Relaxed structures: GeO2

In GeO2, one Ge atom in 8 was replaced by Li, Co or Te. All runs used one cell of 24 atoms, in which the atoms and the lattice relaxed.

GeO2 (P42/mnm), relaxed in vdW-DF3-opt1 (Quantum ESPRESSO):
{"group": "P4_2/mnm", "cell": {"a": 4.4, "c": 2.871}, "sites": [["Ge", "2a", 0, 0, 0], ["O", "4f", 0.1939, 0.8061, 0.5]]}

Li substituting for Ge in GeO2 (P42/mnm), 1 in 8, spin-polarized, relaxed in r2SCAN (our DFT code):
{"group": "Immm", "cell": {"a": 6.25, "b": 6.293, "c": 11.516}, "sites": [["Ge", "2c", 0, 0, 0.5], ["Ge", "4i", 0, 0, 0.2482], ["Ge", "4j", 0, 0.5, 0.1224], ["Ge", "4j", 0, 0.5, 0.374], ["Li", "2a", 0, 0, 0], ["O", "4g", 0, 0.3085, 0], ["O", "4h", 0, 0.3071, 0.5], ["O", "8l", 0, 0.304, 0.2468], ["O", "8m", 0.1929, 0, 0.3758], ["O", "8m", 0.203, 0, 0.1322]]}

Li substituting for Ge in GeO2 (P42/mnm), 1 in 8, spin-polarized, relaxed in PBEsol (our DFT code):
{"group": "Immm", "cell": {"a": 6.259, "b": 6.323, "c": 11.574}, "sites": [["Ge", "2c", 0, 0, 0.5], ["Ge", "4i", 0, 0, 0.2466], ["Ge", "4j", 0, 0.5, 0.1223], ["Ge", "4j", 0, 0.5, 0.3739], ["Li", "2a", 0, 0, 0], ["O", "4g", 0, 0.309, 0], ["O", "4h", 0, 0.3068, 0.5], ["O", "8l", 0, 0.3045, 0.2467], ["O", "8m", 0.1925, 0, 0.3755], ["O", "8m", 0.2031, 0, 0.1314]]}

Li substituting for Ge in GeO2 (P42/mnm), 1 in 8, spin-polarized, relaxed in r2SCAN+rVV10 (our DFT code):
{"group": "Immm", "cell": {"a": 6.232, "b": 6.272, "c": 11.502}, "sites": [["Ge", "2c", 0, 0, 0.5], ["Ge", "4i", 0, 0, 0.2479], ["Ge", "4j", 0, 0.5, 0.1225], ["Ge", "4j", 0, 0.5, 0.3741], ["Li", "2a", 0, 0, 0], ["O", "4g", 0, 0.3076, 0], ["O", "4h", 0, 0.3066, 0.5], ["O", "8l", 0, 0.3038, 0.2469], ["O", "8m", 0.1933, 0, 0.3758], ["O", "8m", 0.2029, 0, 0.1317]]}

Co substituting for Ge in GeO2 (P42/mnm), 1 in 8, spin-polarized, relaxed in r2SCAN (our DFT code):
{"group": "Immm", "cell": {"a": 6.202, "b": 6.21, "c": 11.498}, "sites": [["Co", "2a", 0, 0, 0], ["Ge", "2c", 0, 0, 0.5], ["Ge", "4i", 0, 0, 0.249], ["Ge", "4j", 0, 0.5, 0.124], ["Ge", "4j", 0, 0.5, 0.3742], ["O", "4e", 0.1969, 0.5, 0.5], ["O", "4f", 0.1947, 0.5, 0], ["O", "8l", 0, 0.1929, 0.1247], ["O", "8l", 0, 0.1946, 0.375], ["O", "8m", 0.1939, 0.5, 0.2493]]}

Co substituting for Ge in GeO2 (P42/mnm), 1 in 8, spin-polarized, relaxed in PBEsol (our DFT code):
{"group": "Immm", "cell": {"a": 6.221, "b": 6.229, "c": 11.551}, "sites": [["Co", "2a", 0, 0, 0], ["Ge", "2c", 0, 0, 0.5], ["Ge", "4i", 0, 0, 0.2488], ["Ge", "4j", 0, 0.5, 0.124], ["Ge", "4j", 0, 0.5, 0.3745], ["O", "4e", 0.1973, 0.5, 0.5], ["O", "4f", 0.1946, 0.5, 0], ["O", "8l", 0, 0.1921, 0.1239], ["O", "8l", 0, 0.1943, 0.375], ["O", "8m", 0.1935, 0.5, 0.2493]]}

Co substituting for Ge in GeO2 (P42/mnm), 1 in 8, spin-polarized, relaxed in r2SCAN+rVV10 (our DFT code):
{"group": "Immm", "cell": {"a": 6.183, "b": 6.191, "c": 11.491}, "sites": [["Co", "2a", 0, 0, 0], ["Ge", "2c", 0, 0, 0.5], ["Ge", "4i", 0, 0, 0.249], ["Ge", "4j", 0, 0.5, 0.124], ["Ge", "4j", 0, 0.5, 0.3742], ["O", "4e", 0.1972, 0.5, 0.5], ["O", "4f", 0.195, 0.5, 0], ["O", "8l", 0, 0.1932, 0.1246], ["O", "8l", 0, 0.1949, 0.375], ["O", "8m", 0.1941, 0.5, 0.2493]]}

Te substituting for Ge in GeO2 (P42/mnm), 1 in 8, relaxed in r2SCAN (our DFT code):
{"group": "Immm", "cell": {"a": 6.32, "b": 6.421, "c": 11.773}, "sites": [["Ge", "2c", 0, 0, 0.5], ["Ge", "4i", 0, 0, 0.2572], ["Ge", "4j", 0, 0.5, 0.127], ["Ge", "4j", 0, 0.5, 0.371], ["O", "4g", 0, 0.3221, 0], ["O", "4h", 0, 0.3115, 0.5], ["O", "8l", 0, 0.3059, 0.2477], ["O", "8m", 0.1918, 0, 0.378], ["O", "8m", 0.2035, 0, 0.1419], ["Te", "2a", 0, 0, 0]]}

Te substituting for Ge in GeO2 (P42/mnm), 1 in 8, relaxed in PBEsol (our DFT code):
{"group": "Immm", "cell": {"a": 6.348, "b": 6.441, "c": 11.821}, "sites": [["Ge", "2c", 0, 0, 0.5], ["Ge", "4i", 0, 0, 0.2572], ["Ge", "4j", 0, 0.5, 0.1271], ["Ge", "4j", 0, 0.5, 0.3713], ["O", "4g", 0, 0.3217, 0], ["O", "4h", 0, 0.3116, 0.5], ["O", "8l", 0, 0.3062, 0.2479], ["O", "8m", 0.1917, 0, 0.378], ["O", "8m", 0.2028, 0, 0.1411], ["Te", "2a", 0, 0, 0]]}

Te substituting for Ge in GeO2 (P42/mnm), 1 in 8, relaxed in vdW-DF3-opt1 (Quantum ESPRESSO):
{"group": "Immm", "cell": {"a": 6.311, "b": 6.412, "c": 11.785}, "sites": [["Ge", "2c", 0, 0, 0.5], ["Ge", "4i", 0, 0, 0.2574], ["Ge", "4j", 0, 0.5, 0.1271], ["Ge", "4j", 0, 0.5, 0.371], ["O", "4g", 0, 0.3227, 0], ["O", "4h", 0, 0.3115, 0.5], ["O", "8l", 0, 0.306, 0.2477], ["O", "8m", 0.1918, 0, 0.378], ["O", "8m", 0.2037, 0, 0.1421], ["Te", "2a", 0, 0, 0]]}

Te substituting for Ge in GeO2 (P42/mnm), 1 in 8, relaxed in r2SCAN+rVV10 (our DFT code):
{"group": "Immm", "cell": {"a": 6.299, "b": 6.399, "c": 11.77}, "sites": [["Ge", "2c", 0, 0, 0.5], ["Ge", "4i", 0, 0, 0.2572], ["Ge", "4j", 0, 0.5, 0.127], ["Ge", "4j", 0, 0.5, 0.371], ["O", "4g", 0, 0.322, 0], ["O", "4h", 0, 0.3111, 0.5], ["O", "8l", 0, 0.3055, 0.2477], ["O", "8m", 0.1922, 0, 0.378], ["O", "8m", 0.2038, 0, 0.1419], ["Te", "2a", 0, 0, 0]]}
